Crystal record: K2O6IBr (R3m)

K2O6IBr was modelled from KO3Br (R3m) by replacing 50% of the Br by I in an ordered pattern.

We optimised the atoms and lattice with plane-wave r2SCAN in VASP, keeping the symmetry. We then ran the hybrid HSE06@PBE (GPAW) on the result. For comparison we relaxed it with PBEsol (VASP).

Computing times, on virtual CPUs of a shared Intel Xeon server
Method | k-points | One run
r2SCAN (VASP) | 5×5×5 | not given
PBEsol (VASP) | 5×5×5 | not given
SCAN (VASP) | 5×5×5 | not given
HSE06@PBE (GPAW) | 3×3×3 | 2.1 min on 4 CPUs
One run is the wall time to compute the 10-atom cell from scratch, at fixed geometry with those k-points, plus any analysis of its bands, orbitals and charges, which differs between methods.

A machine-learned potential finds that this structure, once disturbed, distorts and gains at least 7 meV per atom. Spin-orbit coupling is left out of the properties listed below, though the crystal holds I. The formation energy's elemental references include the Br2 molecule and the I2 molecule.

The crystal is trigonal (R3m). Its primitive cell in extended XYZ format, in Å:
10
Lattice="-6.1057 0 0 -3.0528 -5.2877 0 3.0528 -1.7626 5.3729" pbc="T T T"
O -4.445 -4.484 4.703
O -4.368 -1.003 1.988
O 0 -1.608 4.703
O -3.053 -3.281 1.988
O -1.661 -4.484 4.703
O -1.737 -1.003 1.988
K -6.106 -3.525 2.57
K -3.053 -1.763 5.231
I -3.053 -5.288 3.874
Br -3.053 -1.763 1.269

Property | Method and value
Band gap (eV) | r2SCAN gives 3.44, HSE06@PBE gives 4.26, PBEsol gives 2.80
Formation energy (eV/atom) | r2SCAN gives −0.904, PBEsol gives −0.921
Volume per atom (Å³) | r2SCAN gives 17.35, PBEsol gives 16.95
Mean static permittivity | PBEsol gives 8.5
Bulk modulus (GPa) | PBEsol gives 22

In r2SCAN the gap is direct in this ordered cell; the valence edge is mainly O p. The machine-learned potential SevenNet-0 disagrees on the volume per atom, giving 18.88 Å³.

At 0 K, r2SCAN finds it unstable, with imaginary vibration at the zone centre (down to 54i cm⁻¹).